Relaxed structures: In3P2Sb

The P and Sb atoms of In3P2Sb were arranged in different patterns on the sites that they share. All patterns used one cell of 12 atoms with 6 of these sites, and the atoms and the lattice relaxed.

In3P2Sb (F222), relaxed in PBEsol (VASP):
{"group": "F222", "cell": {"a": 6.09, "b": 6.091, "c": 18.291}, "sites": [["In", "4d", 0.25, 0.25, 0.75], ["In", "8h", 0.25, 0.25, 0.0951], ["P", "8g", 0, 0, 0.1726], ["Sb", "4b", 0, 0, 0.5]]}

In3P2Sb (C2221), relaxed in PBEsol (VASP):
{"group": "C222_1", "cell": {"a": 6.102, "b": 18.173, "c": 6.095}, "sites": [["In", "4a", 0.2207, 0.5, 0.5], ["In", "8c", 0.2394, 0.3277, 0.0239], ["P", "4b", 0, 0.2537, 0.75], ["P", "4b", 0, 0.4147, 0.25], ["Sb", "4b", 0, 0.087, 0.25]]}
